Relaxed structures: TiCoSi4

Films of TiCoSi4 with (010) faces were cut to different thicknesses. Each has the bulk's composition, and bare surfaces. Indices refer to the conventional cell of the ordered crystal (Amm2). The in-plane lattice was held at the bulk's, and all atoms relaxed.

The (010) surface of TiCoSi4 (Amm2), 3.5 Å film, relaxed in r2SCAN (VASP):
12
Lattice="12.4134 0 0 0 3.5822 0 0 0 14.7322" pbc="T T F"
Si 0.618 1.791 5.427
Si 11.545 0 5.846
Co 1.28 0 6.881
Si 3.664 0 6.875
Ti 5.522 1.791 6.949
Si 8.404 1.791 7.072
Si 2.197 1.791 7.66
Ti 11.729 1.791 7.783
Co 7.487 0 7.852
Si 9.871 0 7.857
Si 5.338 0 8.887
Si 6.825 1.791 9.305

The (010) surface of TiCoSi4 (Amm2), 3.5 Å film, relaxed in PBEsol (Quantum ESPRESSO):
12
Lattice="12.2877 0 0 0 3.5882 0 0 0 14.7322" pbc="T T F"
Si 0.607 1.794 5.439
Si 11.384 0 5.888
Si 3.626 0 6.778
Co 1.273 0 6.87
Ti 5.464 1.794 6.942
Si 8.365 1.794 7.079
Si 2.221 1.794 7.653
Ti 11.608 1.794 7.79
Co 7.417 0 7.863
Si 9.77 0 7.954
Si 5.241 0 8.845
Si 6.751 1.794 9.294

The (010) surface of TiCoSi4 (Amm2), 5.2 Å film, relaxed in r2SCAN (VASP) (doubtful: the cell's symmetry or starting geometry may have kept it from a lower structure):
18
Lattice="12.4134 0 0 0 3.5822 0 0 0 16.4644" pbc="T T F"
Si 11.837 0 6.373
Si 0.965 1.791 6.409
Si 2.951 0 6.488
Si 8.973 1.791 6.539
Ti 4.878 1.791 6.577
Co 7.554 0 6.946
Co 1.331 0 8.232
Si 5.397 0 8.232
Si 9.433 0 8.232
Si 2.948 1.791 8.232
Si 7.004 1.791 8.232
Ti 11.29 1.791 8.232
Co 7.554 0 9.518
Ti 4.878 1.791 9.888
Si 8.973 1.791 9.925
Si 2.951 0 9.977
Si 11.837 0 10.091
Si 0.965 1.791 10.055

The (010) surface of TiCoSi4 (Amm2), 5.2 Å film, relaxed in PBEsol (Quantum ESPRESSO) (doubtful: the cell's symmetry or starting geometry may have kept it from a lower structure):
18
Lattice="12.2877 0 0 0 3.5882 0 0 0 16.4644" pbc="T T F"
Si 11.648 0 6.382
Si 0.94 1.794 6.413
Si 2.927 0 6.483
Si 8.918 1.794 6.531
Ti 4.855 1.794 6.578
Co 7.487 0 6.943
Co 1.3 0 8.232
Si 5.314 0 8.232
Si 9.362 0 8.232
Si 2.933 1.794 8.232
Si 6.942 1.794 8.232
Ti 11.19 1.794 8.232
Co 7.487 0 9.521
Ti 4.855 1.794 9.887
Si 8.918 1.794 9.933
Si 2.927 0 9.981
Si 11.648 0 10.082
Si 0.94 1.794 10.052

The (010) surface of TiCoSi4 (Amm2), 6.9 Å film, relaxed in r2SCAN (VASP):
24
Lattice="12.4134 0 0 0 3.5822 0 0 0 18.1966" pbc="T T F"
Si 11.987 0 6.241
Si 1.054 1.791 6.242
Si 8.555 1.791 6.419
Si 3.152 0 6.574
Ti 5.076 1.791 6.718
Co 7.274 0 7.087
Si 9.268 0 8.049
Ti 11.146 1.791 8.016
Co 1.406 0 8.109
Si 3.044 1.791 8.275
Si 5.43 0 8.452
Si 7.087 1.791 8.524
Si 11.637 0 9.744
Si 0.881 1.791 9.672
Si 9.251 1.791 9.921
Si 3.061 0 10.147
Co 7.613 0 10.088
Ti 4.939 1.791 10.181
Co 1.067 0 11.109
Ti 11.283 1.791 11.478
Si 9.359 0 11.622
Si 2.348 1.791 11.777
Si 5.78 0 11.956
Si 7.26 1.791 11.954

The (010) surface of TiCoSi4 (Amm2), 6.9 Å film, relaxed in PBEsol (Quantum ESPRESSO):
24
Lattice="12.2877 0 0 0 3.5882 0 0 0 18.1966" pbc="T T F"
Si 11.778 0 6.284
Si 1.009 1.794 6.283
Si 8.551 1.794 6.416
Si 3.086 0 6.557
Ti 5.014 1.794 6.7
Co 7.247 0 7.06
Co 1.36 0 8.131
Si 9.217 0 8.067
Ti 11.065 1.794 8.069
Si 3.015 1.794 8.267
Si 5.36 0 8.398
Si 7.024 1.794 8.49
Si 0.88 1.794 9.707
Si 11.504 0 9.798
Si 9.159 1.794 9.929
Si 3.073 0 10.129
Co 7.503 0 10.066
Ti 4.921 1.794 10.128
Co 1.103 0 11.137
Ti 11.158 1.794 11.497
Si 9.23 0 11.64
Si 2.407 1.794 11.78
Si 5.634 0 11.913
Si 7.153 1.794 11.914
